Relaxed structures: C10H14O4Pt

Hydrostatic pressure was applied to C10H14O4Pt. The atoms and the lattice relaxed at each pressure.

C10H14O4Pt (P-1), at 1.5 GPa, relaxed in r2SCAN+rVV10:
{"group": "P-1", "cell": {"a": 5.428, "b": 6.568, "c": 7.729, "alpha": 83.72, "beta": 70.04, "gamma": 67.92}, "sites": [["C", "2i", 0.1625, 0.4125, 0.2719], ["C", "2i", 0.3725, 0.8198, 0.2122], ["C", "2i", 0.4147, 0.2916, 0.9442], ["C", "2i", 0.4243, 0.2897, 0.1223], ["C", "2i", 0.4343, 0.7968, 0.3888], ["H", "2i", 0.0129, 0.3289, 0.2996], ["H", "2i", 0.0643, 0.5799, 0.231], ["H", "2i", 0.2111, 0.4166, 0.3964], ["H", "2i", 0.216, 0.3913, 0.9255], ["H", "2i", 0.2466, 0.8789, 0.5028], ["H", "2i", 0.4072, 0.1325, 0.6248], ["H", "2i", 0.477, 0.3769, 0.582], ["O", "2i", 0.121, 0.9448, 0.221], ["O", "2i", 0.3618, 0.8134, 0.8254], ["Pt", "1a", 0, 0, 0]]}

C10H14O4Pt (P-1), at 1.5 GPa, relaxed in rVV10:
{"group": "P-1", "cell": {"a": 5.563, "b": 6.628, "c": 7.735, "alpha": 82.47, "beta": 69.45, "gamma": 66.83}, "sites": [["C", "2i", 0.1612, 0.4144, 0.2715], ["C", "2i", 0.3722, 0.817, 0.2158], ["C", "2i", 0.4156, 0.2945, 0.9413], ["C", "2i", 0.4222, 0.2918, 0.1211], ["C", "2i", 0.4317, 0.7956, 0.3937], ["H", "2i", 0.0209, 0.3247, 0.3071], ["H", "2i", 0.055, 0.5797, 0.2265], ["H", "2i", 0.2095, 0.4265, 0.3941], ["H", "2i", 0.219, 0.3955, 0.9217], ["H", "2i", 0.2422, 0.8681, 0.5097], ["H", "2i", 0.4277, 0.1202, 0.6186], ["H", "2i", 0.4624, 0.3777, 0.5787], ["O", "2i", 0.1212, 0.9438, 0.2244], ["O", "2i", 0.366, 0.8129, 0.8244], ["Pt", "1a", 0, 0, 0]]}

C10H14O4Pt (P-1), at 3 GPa, relaxed in r2SCAN+rVV10:
{"group": "P-1", "cell": {"a": 5.193, "b": 6.491, "c": 7.588, "alpha": 82.16, "beta": 70.45, "gamma": 69.9}, "sites": [["C", "2i", 0.1697, 0.2083, 0.3958], ["C", "2i", 0.3476, 0.291, 0.0563], ["C", "2i", 0.4095, 0.1871, 0.2169], ["C", "2i", 0.411, 0.3921, 0.7208], ["C", "2i", 0.4663, 0.7171, 0.1259], ["H", "2i", 0.0147, 0.1391, 0.3799], ["H", "2i", 0.0557, 0.3808, 0.4281], ["H", "2i", 0.1235, 0.3821, 0.0742], ["H", "2i", 0.2165, 0.3522, 0.737], ["H", "2i", 0.2481, 0.1234, 0.5105], ["H", "2i", 0.352, 0.5701, 0.7261], ["H", "2i", 0.4321, 0.6641, 0.4137], ["O", "2i", 0.1942, 0.8163, 0.1786], ["O", "2i", 0.3409, 0.9335, 0.7731], ["Pt", "1a", 0, 0, 0]]}

C10H14O4Pt (P-1), at 3 GPa, relaxed in rVV10:
{"group": "P-1", "cell": {"a": 5.255, "b": 6.575, "c": 7.585, "alpha": 82.55, "beta": 70.4, "gamma": 69.64}, "sites": [["C", "2i", 0.1658, 0.2085, 0.3998], ["C", "2i", 0.3449, 0.2938, 0.059], ["C", "2i", 0.405, 0.1895, 0.22], ["C", "2i", 0.4091, 0.3957, 0.7216], ["C", "2i", 0.4698, 0.7138, 0.1244], ["H", "2i", 0.0147, 0.1372, 0.3832], ["H", "2i", 0.0473, 0.3795, 0.4349], ["H", "2i", 0.1219, 0.3863, 0.0773], ["H", "2i", 0.2225, 0.3501, 0.7321], ["H", "2i", 0.245, 0.1245, 0.5145], ["H", "2i", 0.3399, 0.5729, 0.7324], ["H", "2i", 0.43, 0.654, 0.4142], ["O", "2i", 0.1972, 0.8145, 0.179], ["O", "2i", 0.3452, 0.9322, 0.77], ["Pt", "1a", 0, 0, 0]]}

C10H14O4Pt (P-1), at 6 GPa, relaxed in r2SCAN+rVV10:
{"group": "P-1", "cell": {"a": 5.066, "b": 6.354, "c": 7.284, "alpha": 85.19, "beta": 72.0, "gamma": 70.75}, "sites": [["C", "2i", 0.1594, 0.2006, 0.4037], ["C", "2i", 0.3387, 0.2948, 0.0602], ["C", "2i", 0.4009, 0.1872, 0.2227], ["C", "2i", 0.4009, 0.3945, 0.7175], ["C", "2i", 0.4726, 0.712, 0.1259], ["H", "2i", 0.0134, 0.8442, 0.6256], ["H", "2i", 0.0637, 0.3698, 0.4626], ["H", "2i", 0.111, 0.3851, 0.0778], ["H", "2i", 0.205, 0.3514, 0.7305], ["H", "2i", 0.2383, 0.091, 0.5108], ["H", "2i", 0.3385, 0.5754, 0.7285], ["H", "2i", 0.4397, 0.6633, 0.4219], ["O", "2i", 0.196, 0.8107, 0.18], ["O", "2i", 0.3447, 0.9335, 0.7676], ["Pt", "1a", 0, 0, 0]]}

C10H14O4Pt (P-1), at 6 GPa, relaxed in rVV10:
{"group": "P-1", "cell": {"a": 5.126, "b": 6.407, "c": 7.317, "alpha": 84.92, "beta": 71.66, "gamma": 70.67}, "sites": [["C", "2i", 0.1571, 0.2022, 0.4072], ["C", "2i", 0.3368, 0.2968, 0.0618], ["C", "2i", 0.3976, 0.1902, 0.2251], ["C", "2i", 0.3995, 0.395, 0.7171], ["C", "2i", 0.4757, 0.7104, 0.1255], ["H", "2i", 0.0184, 0.8372, 0.6218], ["H", "2i", 0.0662, 0.369, 0.4703], ["H", "2i", 0.1104, 0.3877, 0.0799], ["H", "2i", 0.2046, 0.3522, 0.7307], ["H", "2i", 0.2351, 0.0881, 0.5123], ["H", "2i", 0.3378, 0.5756, 0.7262], ["H", "2i", 0.4416, 0.6638, 0.4224], ["O", "2i", 0.1989, 0.8103, 0.1813], ["O", "2i", 0.3481, 0.9307, 0.7648], ["Pt", "1a", 0, 0, 0]]}
